Relaxed structures: V2S5

A uniaxial stress strained V2S5 along [010]. Positive strain is tensile. The atoms and the rest of the lattice relaxed, so that the only stress is the imposed one.

V2S5 (P21/m), -0.5% uniaxial strain along [010], relaxed in r2SCAN+D3(BJ) (VASP):
{"group": "P2_1/m", "cell": {"a": 7.514, "b": 4.444, "c": 8.397, "beta": 92.02}, "sites": [["S", "2e", 0.0509, 0.75, 0.1672], ["S", "2e", 0.1308, 0.25, 0.4782], ["S", "2e", 0.2554, 0.75, 0.696], ["S", "2e", 0.3428, 0.25, 0.0025], ["S", "2e", 0.446, 0.75, 0.3348], ["V", "2e", 0.1894, 0.75, 0.407], ["V", "2e", 0.2373, 0.25, 0.777]]}

V2S5 (P21/m), -0.5% uniaxial strain along [010], relaxed in rev-vdW-DF2 (VASP):
{"group": "P2_1/m", "cell": {"a": 7.459, "b": 4.461, "c": 8.38, "beta": 91.59}, "sites": [["S", "2e", 0.0549, 0.75, 0.1646], ["S", "2e", 0.1288, 0.25, 0.477], ["S", "2e", 0.2507, 0.75, 0.6972], ["S", "2e", 0.3457, 0.25, 0.0049], ["S", "2e", 0.4526, 0.75, 0.3376], ["V", "2e", 0.1895, 0.75, 0.4061], ["V", "2e", 0.2383, 0.25, 0.7778]]}

V2S5 (P21/m), +0.5% uniaxial strain along [010], relaxed in r2SCAN+D3(BJ) (VASP):
{"group": "P2_1/m", "cell": {"a": 7.487, "b": 4.488, "c": 8.353, "beta": 91.83}, "sites": [["S", "2e", 0.052, 0.75, 0.1672], ["S", "2e", 0.1315, 0.25, 0.4774], ["S", "2e", 0.2537, 0.75, 0.6985], ["S", "2e", 0.3425, 0.25, 0.0039], ["S", "2e", 0.4473, 0.75, 0.3359], ["V", "2e", 0.1893, 0.75, 0.4084], ["V", "2e", 0.2379, 0.25, 0.7771]]}

V2S5 (P21/m), +0.5% uniaxial strain along [010], relaxed in rev-vdW-DF2 (VASP):
{"group": "P2_1/m", "cell": {"a": 7.439, "b": 4.506, "c": 8.332, "beta": 91.45}, "sites": [["S", "2e", 0.0561, 0.75, 0.1644], ["S", "2e", 0.1296, 0.25, 0.4761], ["S", "2e", 0.249, 0.75, 0.6999], ["S", "2e", 0.3454, 0.25, 0.0063], ["S", "2e", 0.4537, 0.75, 0.3387], ["V", "2e", 0.1895, 0.75, 0.4074], ["V", "2e", 0.2383, 0.25, 0.778]]}

V2S5 (P21/m), +1% uniaxial strain along [010], relaxed in r2SCAN+D3(BJ) (VASP):
{"group": "P2_1/m", "cell": {"a": 7.474, "b": 4.511, "c": 8.332, "beta": 91.76}, "sites": [["S", "2e", 0.0525, 0.75, 0.1672], ["S", "2e", 0.1319, 0.25, 0.4769], ["S", "2e", 0.253, 0.75, 0.6998], ["S", "2e", 0.3424, 0.25, 0.0045], ["S", "2e", 0.4479, 0.75, 0.3365], ["V", "2e", 0.1892, 0.75, 0.4092], ["V", "2e", 0.2381, 0.25, 0.7771]]}

V2S5 (P21/m), +1% uniaxial strain along [010], relaxed in rev-vdW-DF2 (VASP):
{"group": "P2_1/m", "cell": {"a": 7.43, "b": 4.528, "c": 8.309, "beta": 91.37}, "sites": [["S", "2e", 0.0567, 0.75, 0.1642], ["S", "2e", 0.13, 0.25, 0.4757], ["S", "2e", 0.2481, 0.75, 0.7012], ["S", "2e", 0.3452, 0.25, 0.007], ["S", "2e", 0.4541, 0.75, 0.3393], ["V", "2e", 0.1894, 0.75, 0.408], ["V", "2e", 0.2382, 0.25, 0.778]]}

V2S5 (P21/m), +1% uniaxial strain along [010], other dimensions held, relaxed in r2SCAN+D3(BJ) (VASP):
{"group": "P2_1/m", "cell": {"a": 7.496, "b": 4.511, "c": 8.379, "beta": 91.89}, "sites": [["S", "2e", 0.0516, 0.75, 0.1688], ["S", "2e", 0.1318, 0.25, 0.4771], ["S", "2e", 0.2533, 0.75, 0.6985], ["S", "2e", 0.3426, 0.25, 0.0019], ["S", "2e", 0.4468, 0.75, 0.337], ["V", "2e", 0.1891, 0.75, 0.4094], ["V", "2e", 0.2379, 0.25, 0.7757]]}

V2S5 (P21/m), +1% uniaxial strain along [010], other dimensions held, relaxed in rev-vdW-DF2 (VASP):
{"group": "P2_1/m", "cell": {"a": 7.449, "b": 4.528, "c": 8.356, "beta": 91.52}, "sites": [["S", "2e", 0.0554, 0.75, 0.1661], ["S", "2e", 0.1298, 0.25, 0.4758], ["S", "2e", 0.2488, 0.75, 0.6999], ["S", "2e", 0.3455, 0.25, 0.0046], ["S", "2e", 0.4531, 0.75, 0.3396], ["V", "2e", 0.1893, 0.75, 0.4083], ["V", "2e", 0.2387, 0.25, 0.7767]]}
